Relaxed structures: FeCoPtNi

The amount of Al in FeCoPtNi was varied, by putting it in place of one Ni atom in cells of 32 and 16 atoms. In each cell the atoms and the lattice relaxed.

Al substituting for Ni in FeCoPtNi (Pmmm), 12.5% Al, spin-polarized, relaxed in PBEsol (VASP):
{"group": "Fmmm", "cell": {"a": 7.446, "b": 14.346, "c": 14.379}, "sites": [["Al", "4a", 0, 0, 0], ["Co", "16k", 0.25, 0.1251, 0.25], ["Co", "16o", 0.2462, 0.1265, 0.5], ["Fe", "16j", 0.25, 0.25, 0.1247], ["Fe", "16n", 0.2437, 0, 0.3714], ["Ni", "4b", 0, 0, 0.5], ["Ni", "8c", 0, 0.25, 0.25], ["Ni", "8h", 0, 0.2489, 0], ["Ni", "8i", 0, 0, 0.2501], ["Pt", "16m", 0, 0.1245, 0.1253], ["Pt", "16m", 0, 0.1259, 0.3746]]}

Al substituting for Ni in FeCoPtNi (Pmmm), 25% Al, spin-polarized, relaxed in PBEsol (VASP):
{"group": "Immm", "cell": {"a": 7.132, "b": 7.216, "c": 7.516}, "sites": [["Al", "2b", 0, 0.5, 0.5], ["Co", "8m", 0.2477, 0, 0.2534], ["Fe", "8l", 0, 0.2422, 0.2445], ["Ni", "2a", 0, 0, 0], ["Ni", "2c", 0, 0, 0.5], ["Ni", "2d", 0, 0.5, 0], ["Pt", "8n", 0.2485, 0.2502, 0.5]]}
